Relaxed structures: CaAgAl6

One point defect at a time was put into CaAgAl6: Al vacancy (5-fold site); Ca vacancy; Ag-on-Ca antisite. The perfect cell has 32 atoms. Its lattice was held, and the atoms relaxed.

CaAgAl6 (P4/mmm), relaxed in PBEsol:
{"group": "P4/mmm", "cell": {"a": 4.248, "c": 8.723}, "sites": [["Ag", "1b", 0, 0, 0.5], ["Al", "2h", 0.5, 0.5, 0.1456], ["Al", "4i", 0, 0.5, 0.3252], ["Ca", "1a", 0, 0, 0]]}

CaAgAl6 (P4/mmm), relaxed in r2SCAN+rVV10:
{"group": "P4/mmm", "cell": {"a": 4.258, "c": 8.721}, "sites": [["Ag", "1b", 0, 0, 0.5], ["Al", "2h", 0.5, 0.5, 0.1464], ["Al", "4i", 0, 0.5, 0.3252], ["Ca", "1a", 0, 0, 0]]}

A neutral Al vacancy (5-fold site) in CaAgAl6 (P4/mmm), 32-atom cell, relaxed in r2SCAN:
{"group": "I4mm", "cell": {"a": 8.538, "c": 17.462}, "sites": [["Ag", "8c", 0.2478, 0.2478, 0.4997], ["Al", "2a", 0, 0, 0.186], ["Al", "2a", 0, 0, 0.6779], ["Al", "2a", 0, 0, 0.8238], ["Al", "4b", 0, 0.5, 0.1766], ["Al", "4b", 0, 0.5, 0.3252], ["Al", "8d", 0, 0.2311, 0.406], ["Al", "8d", 0, 0.2434, 0.0884], ["Al", "8d", 0, 0.2481, 0.9141], ["Al", "8d", 0, 0.2494, 0.5879], ["Ca", "8c", 0.2498, 0.2498, 0.7504]]}

A neutral Al vacancy (5-fold site) in CaAgAl6 (P4/mmm), 32-atom cell, relaxed in PBEsol:
{"group": "I4mm", "cell": {"a": 8.496, "c": 17.446}, "sites": [["Ag", "8c", 0.248, 0.248, 0.4995], ["Al", "2a", 0, 0, 0.1915], ["Al", "2a", 0, 0, 0.6779], ["Al", "2a", 0, 0, 0.8233], ["Al", "4b", 0, 0.5, 0.1769], ["Al", "4b", 0, 0.5, 0.3244], ["Al", "8d", 0, 0.2308, 0.4047], ["Al", "8d", 0, 0.2417, 0.0895], ["Al", "8d", 0, 0.2489, 0.914], ["Al", "8d", 0, 0.2499, 0.5875], ["Ca", "8c", 0.2484, 0.2484, 0.7504]]}

A neutral Ca vacancy in CaAgAl6 (P4/mmm), 32-atom cell, relaxed in r2SCAN:
{"group": "I4/mmm", "cell": {"a": 8.538, "c": 17.462}, "sites": [["Ag", "4d", 0, 0.5, 0.25], ["Ag", "4e", 0, 0, 0.2532], ["Al", "16m", 0.2444, 0.2444, 0.0731], ["Al", "16n", 0, 0.2473, 0.1645], ["Al", "16n", 0, 0.2508, 0.3402], ["Ca", "2b", 0, 0, 0.5], ["Ca", "4c", 0, 0.5, 0]]}

A neutral Ca vacancy in CaAgAl6 (P4/mmm), 32-atom cell, relaxed in PBEsol:
{"group": "I4/mmm", "cell": {"a": 8.496, "c": 17.446}, "sites": [["Ag", "4d", 0, 0.5, 0.25], ["Ag", "4e", 0, 0, 0.2541], ["Al", "16m", 0.243, 0.243, 0.0725], ["Al", "16n", 0, 0.2473, 0.1652], ["Al", "16n", 0, 0.2512, 0.3409], ["Ca", "2b", 0, 0, 0.5], ["Ca", "4c", 0, 0.5, 0]]}

A neutral Ag-on-Ca antisite in CaAgAl6 (P4/mmm), 32-atom cell, relaxed in r2SCAN:
{"group": "I4/mmm", "cell": {"a": 8.538, "c": 17.462}, "sites": [["Ag", "2a", 0, 0, 0], ["Ag", "4d", 0, 0.5, 0.25], ["Ag", "4e", 0, 0, 0.2621], ["Al", "16m", 0.2368, 0.2368, 0.0732], ["Al", "16n", 0, 0.2438, 0.1698], ["Al", "16n", 0, 0.2573, 0.3441], ["Ca", "2b", 0, 0, 0.5], ["Ca", "4c", 0, 0.5, 0]]}

A neutral Ag-on-Ca antisite in CaAgAl6 (P4/mmm), 32-atom cell, relaxed in PBEsol:
{"group": "I4/mmm", "cell": {"a": 8.496, "c": 17.446}, "sites": [["Ag", "2a", 0, 0, 0], ["Ag", "4d", 0, 0.5, 0.25], ["Ag", "4e", 0, 0, 0.2698], ["Al", "16m", 0.2285, 0.2285, 0.0728], ["Al", "16n", 0, 0.2408, 0.1745], ["Al", "16n", 0, 0.2624, 0.348], ["Ca", "2b", 0, 0, 0.5], ["Ca", "4c", 0, 0.5, 0]]}

A neutral Ag-on-Ca antisite in CaAgAl6 (P4/mmm), 32-atom cell, relaxed in r2SCAN+rVV10:
{"group": "I4/mmm", "cell": {"a": 8.516, "c": 17.442}, "sites": [["Ag", "2a", 0, 0, 0], ["Ag", "4d", 0, 0.5, 0.25], ["Ag", "4e", 0, 0, 0.2626], ["Al", "16m", 0.2361, 0.2361, 0.0731], ["Al", "16n", 0, 0.2436, 0.1702], ["Al", "16n", 0, 0.2577, 0.3444], ["Ca", "2b", 0, 0, 0.5], ["Ca", "4c", 0, 0.5, 0]]}
